Crystal record: ZrAg2Ga (Fm-3m)

This crystal was derived from ZrPd2Ga (Fm-3m) by replacing Pd by Ag.

How was it computed?
The geometry is from PBEsol (Quantum ESPRESSO, 50 Ry cutoff) under symmetry constraints. Single-point runs followed with the hybrid HSE06 (VASP). Values from the machine-learned potential MACE-MPA-0 and r2SCAN (VASP) follow a separate relaxation.

Computing times, on virtual CPUs of a shared Intel Xeon server
Method | k-points | One run
PBEsol (Quantum ESPRESSO) | 10×10×10 | 82 s on 2 CPUs
r2SCAN (VASP) | 10×10×10 | not given
HSEsol (VASP) | 8×8×8 | not given
HSE06 (VASP) | 8×8×8 | not given
MACE-MPA-0 | n/a | under 1 s on 1 CPU
One run is the wall time to compute the 4-atom cell from scratch, at fixed geometry with those k-points, plus any analysis of its bands, orbitals and charges, which differs between methods. HSEsol (VASP) takes its exact exchange from every second k-point along each axis. HSE06 (VASP) takes its exact exchange from every second k-point along each axis.

A machine-learned potential finds that this structure, once disturbed, distorts and gains at least 32 meV per atom. The Fermi velocity is from interpolated bands, which at times puts it 10 to 20% too low. HSE06 tends to make a metal's bands too wide and its moments too large, so a GGA is often nearer to measurement. The density of states is a broadened average over interpolated bands, and can be 20% or more from the value at the Fermi level itself.

Where are the atoms?
The crystal is cubic (Fm-3m). Its primitive cell in extended XYZ format, in Å:
4
Lattice="0 3.2682 3.2682 3.2682 0 3.2682 3.2682 3.2682 0" pbc="T T T"
Ga 3.268 3.268 3.268
Zr 0 0 0
Ag 1.634 1.634 1.634
Ag 4.902 4.902 4.902

What does the calculation predict?
Formation energy (eV/atom): PBEsol gives −0.162, MACE-MPA-0 gives −0.116, r2SCAN gives −0.108
Volume per atom (Å³): PBEsol gives 17.45, MACE-MPA-0 gives 18.13, r2SCAN gives 17.88
Bulk modulus (GPa): MACE-MPA-0 gives 117
Density of states at E_F (states/eV per atom): PBEsol gives 0.33, HSE06 gives 0.27, r2SCAN gives 0.32
Highest phonon at Γ (cm⁻¹): MACE-MPA-0 gives 173, r2SCAN gives 171
Mean Fermi velocity (10⁵ m/s): PBEsol gives 7.1, HSE06 gives 8.7, r2SCAN gives 7.4

It has no band gap in PBEsol. It has none in HSEsol or HSE06 either.

What is known of its stability?
At 0 K, r2SCAN finds almost no stiffness against one strain.